Crystal record: PtAuSi2 (P21/m)

This crystal was modelled from PtPdSi2 (P21/m; itself made from PtSi by substitution) by replacing Pd by Au.

Method
PBE: plane-wave DFT (VASP), gave the structure
SevenNet-l3i5: machine-learned potential, relaxed for itself

Computing times, on virtual CPUs of a shared server
Method | k-points | One run
PBE (VASP) | 7×11×6 | 3.6 min on 1 CPU
SCAN (VASP) | 7×11×6 | 2.2 min on 6 CPUs
SevenNet-l3i5 | n/a | under 1 s on 1 CPU
One run is the wall time to compute the 8-atom cell from scratch, at fixed geometry with those k-points, plus any analysis of its bands, orbitals and charges, which differs between methods.

A machine-learned potential finds that this structure, once disturbed, distorts and gains at least 31 meV per atom. The density of states is a broadened average over interpolated bands, and can be 20% or more from the value at the Fermi level itself.

Properties
Method | Formation energy (eV/atom) | Volume per atom (Å³) | Density of states at E_F (states/eV per atom)
PBE | −0.251 | 17.14 | 0.31
SevenNet-l3i5 | −0.307 | 17.07 | n/a

It has no band gap in PBE.

Stability
At 0 K, SevenNet-l3i5 finds almost no stiffness against one strain.

Structure
data_PtAuSi2
_symmetry_space_group_name_H-M 'P21/m'
_symmetry_Int_Tables_number 11
_cell_length_a 5.808
_cell_length_b 3.669
_cell_length_c 6.436
_cell_angle_alpha 90
_cell_angle_beta 91.18
_cell_angle_gamma 90
loop_
_atom_site_label
_atom_site_fract_x
_atom_site_fract_y
_atom_site_fract_z
Si1 0.0416 0.75 0.3357
Si2 0.5842 0.25 0.1383
Au1 0.3194 0.25 0.4322
Pt1 0.1865 0.25 0.9762